Relaxed structures: Sr2TiNbO6

Shear strain was applied to Sr2TiNbO6 between [110] and [001]. The strain is the decrease of the right angle between them, in hundredths of a radian. Indices refer to the conventional cell of the ordered crystal (P4/mmm). On the cubic axes of the simpler crystal in which Ti and Nb aren't told apart, [001] is of the type <100> and [110] is of the type <100>. Only the atoms relaxed in the strained cells.

Sr2TiNbO6 (P4/mmm), +0.75% shear strain between [110] and [001], relaxed in PBEsol (Quantum ESPRESSO):
{"group": "C2/m", "cell": {"a": 7.907, "b": 7.907, "c": 3.97, "beta": 90.43}, "sites": [["Nb", "2d", 0, 0.5, 0.5], ["O", "2a", 0, 0, 0], ["O", "2b", 0, 0.5, 0], ["O", "4h", 0, 0.2487, 0.5], ["O", "4i", 0.2487, 0, 0.5001], ["Sr", "4e", 0.25, 0.25, 0], ["Ti", "2c", 0, 0, 0.5]]}

Sr2TiNbO6 (P4/mmm), +1.5% shear strain between [110] and [001], relaxed in PBEsol (Quantum ESPRESSO):
{"group": "C2/m", "cell": {"a": 7.907, "b": 7.907, "c": 3.97, "beta": 90.86}, "sites": [["Nb", "2d", 0, 0.5, 0.5], ["O", "2a", 0, 0, 0], ["O", "2b", 0, 0.5, 0], ["O", "4h", 0, 0.2487, 0.5], ["O", "4i", 0.2487, 0, 0.5002], ["Sr", "4e", 0.25, 0.25, 0], ["Ti", "2c", 0, 0, 0.5]]}

Sr2TiNbO6 (P4/mmm), +2.25% shear strain between [110] and [001], relaxed in PBEsol (Quantum ESPRESSO):
{"group": "C2/m", "cell": {"a": 7.907, "b": 7.907, "c": 3.97, "beta": 91.29}, "sites": [["Nb", "2d", 0, 0.5, 0.5], ["O", "2a", 0, 0, 0], ["O", "2b", 0, 0.5, 0], ["O", "4h", 0, 0.2487, 0.5], ["O", "4i", 0.2487, 0, 0.5004], ["Sr", "4e", 0.25, 0.25, 0], ["Ti", "2c", 0, 0, 0.5]]}
